Crystal record: Hf3S5Te (Cm)

The starting structure is that of HfS2 (P-3m1), with 1/6 of the S replaced by Te in one ordered arrangement.

Method
We optimised the atoms and lattice with plane-wave PBE+D3(BJ) in VASP, keeping the symmetry.

Computing times, on virtual CPUs of a shared server
Method | k-points | One run
PBE+D3(BJ) (VASP) | 9×9×4 | 2.6 min on 2 CPUs
r2SCAN+rVV10 (VASP) | 9×9×4 | 4.5 min on 6 CPUs
One run is the wall time to compute the 9-atom cell from scratch, at fixed geometry with those k-points, plus any analysis of its bands, orbitals and charges, which differs between methods.

The density of states is a broadened average over interpolated bands, and can be 20% or more from the value at the Fermi level itself. The orbitals' densities at the program's own Fermi level add up to more than the PBE+D3(BJ) density of states. Two such values in three are over 10% too low, and some by half. The formation energy's elemental references include the S8 molecule.

Structure
data_Hf3S5Te
_symmetry_space_group_name_H-M 'Cm'
_symmetry_Int_Tables_number 8
_cell_length_a 13.649
_cell_length_b 3.636
_cell_length_c 8.734
_cell_angle_alpha 90
_cell_angle_beta 106.21
_cell_angle_gamma 90
loop_
_atom_site_label
_atom_site_fract_x
_atom_site_fract_y
_atom_site_fract_z
S1 0.811 0 0.8541
S2 0.1912 0 0.1421
S3 0.8601 0 0.4767
S4 0.1454 0 0.5252
S5 0.5265 0 0.8019
Te1 0.4552 0 0.2101
Hf1 0.0047 0 0.9871
Hf2 0.6724 0 0.3365
Hf3 0.3335 0 0.6661

Properties
Formation energy (eV/atom): PBE+D3(BJ) gives −1.535
Volume per atom (Å³): PBE+D3(BJ) gives 23.12
Density of states at E_F (states/eV per atom): PBE+D3(BJ) gives 0.10

It has no band gap in PBE+D3(BJ).